Relaxed structures: RbSr2O6I

In RbSr2O6I, one I atom in 4 was replaced by Se, Br or Te. All runs used one cell of 40 atoms, in which the atoms and the lattice relaxed.

RbSr2O6I (R-3), relaxed in PBEsol:
{"group": "R-3", "cell": {"a": 6.276, "c": 14.424}, "sites": [["I", "3b", 0, 0, 0.5], ["O", "18f", 0.0007, 0.2444, 0.5777], ["Rb", "3a", 0, 0, 0], ["Sr", "6c", 0, 0, 0.2724]]}

Se substituting for I in RbSr2O6I (R-3), 1 in 4, spin-polarized, relaxed in r2SCAN:
{"group": "R-3", "cell": {"a": 12.553, "c": 14.308}, "sites": [["I", "9d", 0, 0.5, 0.5], ["O", "18f", 0.001, 0.3766, 0.4251], ["O", "18f", 0.0058, 0.8864, 0.4267], ["O", "18f", 0.0468, 0.8342, 0.7542], ["O", "18f", 0.0476, 0.212, 0.9119], ["Rb", "3a", 0, 0, 0], ["Rb", "9e", 0, 0.5, 0], ["Se", "3b", 0, 0, 0.5], ["Sr", "6c", 0, 0, 0.2751], ["Sr", "18f", 0.0027, 0.4991, 0.2684]]}

Se substituting for I in RbSr2O6I (R-3), 1 in 4, spin-polarized, relaxed in PBEsol:
{"group": "R-3", "cell": {"a": 12.509, "c": 14.297}, "sites": [["I", "9d", 0, 0.5, 0.5], ["O", "18f", 0.0005, 0.3758, 0.4239], ["O", "18f", 0.004, 0.8847, 0.4261], ["O", "18f", 0.0458, 0.8346, 0.7538], ["O", "18f", 0.0461, 0.2115, 0.9126], ["Rb", "3a", 0, 0, 0], ["Rb", "9e", 0, 0.5, 0], ["Se", "3b", 0, 0, 0.5], ["Sr", "6c", 0, 0, 0.2767], ["Sr", "18f", 0.0026, 0.4994, 0.2701]]}

Se substituting for I in RbSr2O6I (R-3), 1 in 4, spin-polarized, relaxed in HSE06:
{"group": "R-3", "cell": {"a": 12.558, "c": 14.417}, "sites": [["I", "9d", 0, 0.5, 0.5], ["O", "18f", 0.0003, 0.1155, 0.5725], ["O", "18f", 0.0011, 0.6227, 0.5752], ["O", "18f", 0.0466, 0.2145, 0.9111], ["O", "18f", 0.0479, 0.8362, 0.756], ["Rb", "3a", 0, 0, 0], ["Rb", "9e", 0, 0.5, 0], ["Se", "3b", 0, 0, 0.5], ["Sr", "6c", 0, 0, 0.278], ["Sr", "18f", 0.0019, 0.4998, 0.2713]]}

Br substituting for I in RbSr2O6I (R-3), 1 in 4, relaxed in r2SCAN:
{"group": "R-3", "cell": {"a": 12.531, "c": 14.279}, "sites": [["Br", "3b", 0, 0, 0.5], ["I", "9d", 0, 0.5, 0.5], ["O", "18f", 0.0002, 0.3758, 0.4251], ["O", "18f", 0.0142, 0.8906, 0.4267], ["O", "18f", 0.0469, 0.2119, 0.9116], ["O", "18f", 0.0473, 0.8347, 0.7535], ["Rb", "3a", 0, 0, 0], ["Rb", "9e", 0, 0.5, 0], ["Sr", "6c", 0, 0, 0.2736], ["Sr", "18f", 0.0055, 0.5002, 0.2673]]}

Br substituting for I in RbSr2O6I (R-3), 1 in 4, relaxed in PBEsol:
{"group": "R-3", "cell": {"a": 12.491, "c": 14.265}, "sites": [["Br", "3b", 0, 0, 0.5], ["I", "9d", 0, 0.5, 0.5], ["O", "18f", 0.0001, 0.3756, 0.4235], ["O", "18f", 0.0119, 0.8886, 0.4262], ["O", "18f", 0.0453, 0.2116, 0.9124], ["O", "18f", 0.0458, 0.8348, 0.7535], ["Rb", "3a", 0, 0, 0], ["Rb", "9e", 0, 0.5, 0], ["Sr", "6c", 0, 0, 0.2753], ["Sr", "18f", 0.0051, 0.5007, 0.2691]]}

Br substituting for I in RbSr2O6I (R-3), 1 in 4, relaxed in HSE06:
{"group": "R-3", "cell": {"a": 12.537, "c": 14.376}, "sites": [["Br", "3b", 0, 0, 0.5], ["I", "9d", 0, 0.5, 0.5], ["O", "18f", 0.0017, 0.6233, 0.5752], ["O", "18f", 0.0072, 0.8881, 0.4277], ["O", "18f", 0.0461, 0.2143, 0.9109], ["O", "18f", 0.0482, 0.8365, 0.7553], ["Rb", "3a", 0, 0, 0], ["Rb", "9e", 0, 0.5, 0], ["Sr", "6c", 0, 0, 0.2767], ["Sr", "18f", 0.0042, 0.5008, 0.2702]]}

Te substituting for I in RbSr2O6I (R-3), 1 in 4, spin-polarized, relaxed in r2SCAN:
{"group": "R-3", "cell": {"a": 12.619, "c": 14.476}, "sites": [["I", "9d", 0, 0.5, 0.5], ["O", "18f", 0.0015, 0.3799, 0.4231], ["O", "18f", 0.0031, 0.1241, 0.5788], ["O", "18f", 0.0448, 0.8316, 0.7568], ["O", "18f", 0.0465, 0.2114, 0.9102], ["Rb", "3a", 0, 0, 0], ["Rb", "9e", 0, 0.5, 0], ["Sr", "6c", 0, 0, 0.2714], ["Sr", "18f", 0.0022, 0.5009, 0.7284], ["Te", "3b", 0, 0, 0.5]]}

Te substituting for I in RbSr2O6I (R-3), 1 in 4, spin-polarized, relaxed in PBEsol:
{"group": "R-3", "cell": {"a": 12.573, "c": 14.469}, "sites": [["I", "9d", 0, 0.5, 0.5], ["O", "18f", 0.0002, 0.3784, 0.4224], ["O", "18f", 0.0025, 0.125, 0.5796], ["O", "18f", 0.0446, 0.833, 0.7562], ["O", "18f", 0.045, 0.2115, 0.9111], ["Rb", "3a", 0, 0, 0], ["Rb", "9e", 0, 0.5, 0], ["Sr", "6c", 0, 0, 0.2745], ["Sr", "18f", 0.0006, 0.5004, 0.727], ["Te", "3b", 0, 0, 0.5]]}

Te substituting for I in RbSr2O6I (R-3), 1 in 4, spin-polarized, relaxed in HSE06:
{"group": "R-3", "cell": {"a": 12.623, "c": 14.588}, "sites": [["I", "9d", 0, 0.5, 0.5], ["O", "18f", 0.0019, 0.621, 0.5761], ["O", "18f", 0.0057, 0.1245, 0.578], ["O", "18f", 0.0457, 0.2137, 0.9094], ["O", "18f", 0.0473, 0.8349, 0.7574], ["Rb", "3a", 0, 0, 0], ["Rb", "9e", 0, 0.5, 0], ["Sr", "6c", 0, 0, 0.2736], ["Sr", "18f", 0.0023, 0.501, 0.7254], ["Te", "3b", 0, 0, 0.5]]}
